Relaxed structures: Ca2IrB

One point defect at a time was put into Ca2IrB: B vacancy; Ca vacancy (site 2 of 2); Ir vacancy. The perfect cell has 28 atoms. Its lattice was held, and the atoms relaxed.

A neutral B vacancy in Ca2IrB (R3m), 28-atom cell, relaxed in r2SCAN:
{"group": "R3", "cell": {"a": 9.715, "c": 23.231}, "sites": [["B", "9b", 0.0335, 0.7995, 0.6235], ["B", "9b", 0.1458, 0.4232, 0.957], ["Ca", "3a", 0, 0, 0.535], ["Ca", "3a", 0, 0, 0.7114], ["Ca", "9b", 0.0485, 0.8087, 0.3772], ["Ca", "9b", 0.0488, 0.8088, 0.2035], ["Ca", "9b", 0.1449, 0.4329, 0.7145], ["Ca", "9b", 0.1452, 0.4331, 0.5328], ["Ir", "3a", 0, 0, 0.2903], ["Ir", "9b", 0.043, 0.8048, 0.9571], ["Ir", "9b", 0.1295, 0.4296, 0.2903]]}

A neutral B vacancy in Ca2IrB (R3m), 28-atom cell, relaxed in PBEsol:
{"group": "R3", "cell": {"a": 9.653, "c": 22.983}, "sites": [["B", "9b", 0.0339, 0.7991, 0.3378], ["B", "9b", 0.1468, 0.4211, 0.6713], ["Ca", "3a", 0, 0, 0.2497], ["Ca", "3a", 0, 0, 0.425], ["Ca", "9b", 0.0472, 0.8073, 0.091], ["Ca", "9b", 0.0475, 0.8074, 0.9184], ["Ca", "9b", 0.1442, 0.4326, 0.4296], ["Ca", "9b", 0.1445, 0.4328, 0.2462], ["Ir", "3a", 0, 0, 0.0047], ["Ir", "9b", 0.0405, 0.809, 0.6714], ["Ir", "9b", 0.1284, 0.4287, 0.0045]]}

A neutral Ca vacancy (site 2 of 2) in Ca2IrB (R3m), 28-atom cell, relaxed in r2SCAN:
{"group": "R3", "cell": {"a": 9.715, "c": 23.231}, "sites": [["B", "3a", 0, 0, 0.5272], ["B", "9b", 0.0473, 0.8064, 0.1963], ["B", "9b", 0.1357, 0.4294, 0.5287], ["Ca", "3a", 0, 0, 0.2886], ["Ca", "9b", 0.0504, 0.8107, 0.9506], ["Ca", "9b", 0.0534, 0.8072, 0.7714], ["Ca", "9b", 0.1409, 0.4194, 0.1051], ["Ca", "9b", 0.1443, 0.4274, 0.2841], ["Ir", "3a", 0, 0, 0.8615], ["Ir", "9b", 0.0516, 0.8112, 0.5278], ["Ir", "9b", 0.149, 0.4366, 0.8625]]}

A neutral Ca vacancy (site 2 of 2) in Ca2IrB (R3m), 28-atom cell, relaxed in PBEsol:
{"group": "R3", "cell": {"a": 9.653, "c": 22.983}, "sites": [["B", "3a", 0, 0, 0.8129], ["B", "9b", 0.0473, 0.806, 0.4819], ["B", "9b", 0.1349, 0.4295, 0.8145], ["Ca", "3a", 0, 0, 0.5745], ["Ca", "9b", 0.0505, 0.8106, 0.2364], ["Ca", "9b", 0.0531, 0.8077, 0.0572], ["Ca", "9b", 0.1412, 0.4199, 0.3909], ["Ca", "9b", 0.1444, 0.4272, 0.5698], ["Ir", "3a", 0, 0, 0.1473], ["Ir", "9b", 0.0523, 0.8115, 0.8136], ["Ir", "9b", 0.1496, 0.4375, 0.148]]}

A neutral Ir vacancy in Ca2IrB (R3m), 28-atom cell, relaxed in r2SCAN:
{"group": "R3", "cell": {"a": 9.715, "c": 23.231}, "sites": [["B", "3a", 0, 0, 0.6748], ["B", "9b", 0.0261, 0.7905, 0.3371], ["B", "9b", 0.1078, 0.3886, 0.6711], ["Ca", "3a", 0, 0, 0.2406], ["Ca", "3a", 0, 0, 0.4305], ["Ca", "9b", 0.05, 0.8178, 0.9219], ["Ca", "9b", 0.0501, 0.8171, 0.0863], ["Ca", "9b", 0.1469, 0.4277, 0.4325], ["Ca", "9b", 0.1498, 0.4291, 0.2453], ["Ir", "9b", 0.0474, 0.8149, 0.6723], ["Ir", "9b", 0.1405, 0.4461, 0.0036]]}

A neutral Ir vacancy in Ca2IrB (R3m), 28-atom cell, relaxed in PBEsol:
{"group": "R3", "cell": {"a": 9.653, "c": 22.983}, "sites": [["B", "3a", 0, 0, 0.1029], ["B", "9b", 0.0253, 0.7908, 0.7657], ["B", "9b", 0.112, 0.3926, 0.0997], ["Ca", "3a", 0, 0, 0.6701], ["Ca", "3a", 0, 0, 0.8588], ["Ca", "9b", 0.0499, 0.8185, 0.3506], ["Ca", "9b", 0.0499, 0.818, 0.5149], ["Ca", "9b", 0.1466, 0.4283, 0.8608], ["Ca", "9b", 0.1492, 0.4295, 0.6739], ["Ir", "9b", 0.0463, 0.8136, 0.1008], ["Ir", "9b", 0.1388, 0.4453, 0.4323]]}
